Relaxed structures: Hf8C4N

In Hf8C4N, one Hf atom in 16 (3-fold site) was replaced by Zr or Bi. All runs used one cell of 26 atoms, in which the atoms and the lattice relaxed.

Hf8C4N (R-3m), relaxed in HSE03:
{"group": "R-3m", "cell": {"a": 6.54, "c": 15.843}, "sites": [["C", "3a", 0, 0, 0], ["C", "9e", 0, 0.5, 0], ["Hf", "6c", 0, 0, 0.2555], ["Hf", "18h", 0.008, 0.504, 0.2536], ["N", "3b", 0, 0, 0.5]]}

Zr substituting for Hf (3-fold site) in Hf8C4N (R-3m), 1 in 16, relaxed in r2SCAN:
{"group": "R3m", "cell": {"a": 6.542, "c": 31.648}, "sites": [["C", "3a", 0, 0, 0], ["C", "3a", 0, 0, 0.5], ["C", "9b", 0.1667, 0.3335, 0.3334], ["C", "9b", 0.1678, 0.3357, 0.8329], ["Hf", "3a", 0, 0, 0.127], ["Hf", "3a", 0, 0, 0.3728], ["Hf", "3a", 0, 0, 0.6274], ["Hf", "9b", 0.0074, 0.5037, 0.3734], ["Hf", "9b", 0.0079, 0.5039, 0.8732], ["Hf", "9b", 0.1705, 0.341, 0.46], ["Hf", "9b", 0.1707, 0.3415, 0.9602], ["N", "3a", 0, 0, 0.25], ["N", "3a", 0, 0, 0.7501], ["Zr", "3a", 0, 0, 0.8732]]}

Zr substituting for Hf (3-fold site) in Hf8C4N (R-3m), 1 in 16, relaxed in PBEsol:
{"group": "R3m", "cell": {"a": 6.495, "c": 31.442}, "sites": [["C", "3a", 0, 0, 0], ["C", "3a", 0, 0, 0.5], ["C", "9b", 0.1667, 0.3334, 0.3334], ["C", "9b", 0.1677, 0.3353, 0.833], ["Hf", "3a", 0, 0, 0.1268], ["Hf", "3a", 0, 0, 0.373], ["Hf", "3a", 0, 0, 0.6272], ["Hf", "9b", 0.0073, 0.5037, 0.3735], ["Hf", "9b", 0.0077, 0.5039, 0.8733], ["Hf", "9b", 0.1704, 0.3409, 0.4599], ["Hf", "9b", 0.1706, 0.3413, 0.9601], ["N", "3a", 0, 0, 0.25], ["N", "3a", 0, 0, 0.7501], ["Zr", "3a", 0, 0, 0.8733]]}

Zr substituting for Hf (3-fold site) in Hf8C4N (R-3m), 1 in 16, relaxed in HSE06:
{"group": "R3m", "cell": {"a": 6.543, "c": 31.696}, "sites": [["C", "3a", 0, 0, 0.5], ["C", "3a", 0, 0, 0], ["C", "9b", 0.1667, 0.3334, 0.3334], ["C", "9b", 0.1675, 0.3351, 0.833], ["Hf", "3a", 0, 0, 0.1275], ["Hf", "3a", 0, 0, 0.3724], ["Hf", "3a", 0, 0, 0.6278], ["Hf", "9b", 0.0081, 0.5041, 0.3732], ["Hf", "9b", 0.0085, 0.5043, 0.8731], ["Hf", "9b", 0.1709, 0.3418, 0.4602], ["Hf", "9b", 0.171, 0.342, 0.9603], ["N", "3a", 0, 0, 0.25], ["N", "3a", 0, 0, 0.7501], ["Zr", "3a", 0, 0, 0.8725]]}

Bi substituting for Hf (3-fold site) in Hf8C4N (R-3m), 1 in 16, relaxed in r2SCAN:
{"group": "R3m", "cell": {"a": 6.542, "c": 32.153}, "sites": [["Bi", "3a", 0, 0, 0.1088], ["C", "3a", 0, 0, 0.5009], ["C", "3a", 0, 0, 0.9984], ["C", "9b", 0.0176, 0.5088, 0.5054], ["C", "9b", 0.1667, 0.3334, 0.3324], ["Hf", "3a", 0, 0, 0.3713], ["Hf", "3a", 0, 0, 0.6264], ["Hf", "3a", 0, 0, 0.8768], ["Hf", "9b", 0.0117, 0.5058, 0.3715], ["Hf", "9b", 0.012, 0.506, 0.8735], ["Hf", "9b", 0.1706, 0.3412, 0.9599], ["Hf", "9b", 0.1727, 0.3455, 0.4627], ["N", "3a", 0, 0, 0.2502], ["N", "3a", 0, 0, 0.7509]]}

Bi substituting for Hf (3-fold site) in Hf8C4N (R-3m), 1 in 16, relaxed in PBEsol:
{"group": "R3m", "cell": {"a": 6.501, "c": 31.809}, "sites": [["Bi", "3a", 0, 0, 0.1112], ["C", "3a", 0, 0, 0.5008], ["C", "3a", 0, 0, 0.9994], ["C", "9b", 0.0165, 0.5083, 0.5046], ["C", "9b", 0.1668, 0.3336, 0.3324], ["Hf", "3a", 0, 0, 0.3717], ["Hf", "3a", 0, 0, 0.6262], ["Hf", "3a", 0, 0, 0.8768], ["Hf", "9b", 0.0118, 0.5059, 0.8734], ["Hf", "9b", 0.0119, 0.506, 0.3718], ["Hf", "9b", 0.1705, 0.3409, 0.9597], ["Hf", "9b", 0.1725, 0.3451, 0.4622], ["N", "3a", 0, 0, 0.2502], ["N", "3a", 0, 0, 0.7507]]}

Bi substituting for Hf (3-fold site) in Hf8C4N (R-3m), 1 in 16, relaxed in HSE06:
{"group": "R3m", "cell": {"a": 6.543, "c": 32.211}, "sites": [["Bi", "3a", 0, 0, 0.1092], ["C", "3a", 0, 0, 0.5011], ["C", "3a", 0, 0, 0.9981], ["C", "9b", 0.017, 0.5085, 0.5053], ["C", "9b", 0.1667, 0.3334, 0.3324], ["Hf", "3a", 0, 0, 0.371], ["Hf", "3a", 0, 0, 0.6268], ["Hf", "3a", 0, 0, 0.8765], ["Hf", "9b", 0.0114, 0.5057, 0.3715], ["Hf", "9b", 0.0126, 0.5063, 0.8733], ["Hf", "9b", 0.1709, 0.3417, 0.9601], ["Hf", "9b", 0.1729, 0.3458, 0.4628], ["N", "3a", 0, 0, 0.2502], ["N", "3a", 0, 0, 0.7508]]}

Bi substituting for Hf (3-fold site) in Hf8C4N (R-3m), 1 in 16, relaxed in HSE03:
{"group": "R3m", "cell": {"a": 6.547, "c": 32.2}, "sites": [["Bi", "3a", 0, 0, 0.8905], ["C", "3a", 0, 0, 0.0016], ["C", "3a", 0, 0, 0.499], ["C", "9b", 0.0001, 0.5001, 0.0009], ["C", "9b", 0.1752, 0.3504, 0.8281], ["Hf", "3a", 0, 0, 0.1235], ["Hf", "3a", 0, 0, 0.3733], ["Hf", "3a", 0, 0, 0.6289], ["Hf", "9b", 0.0083, 0.5041, 0.3733], ["Hf", "9b", 0.0124, 0.5062, 0.8706], ["Hf", "9b", 0.1724, 0.3449, 0.9618], ["Hf", "9b", 0.173, 0.3459, 0.46], ["N", "3a", 0, 0, 0.2492], ["N", "3a", 0, 0, 0.7498]]}
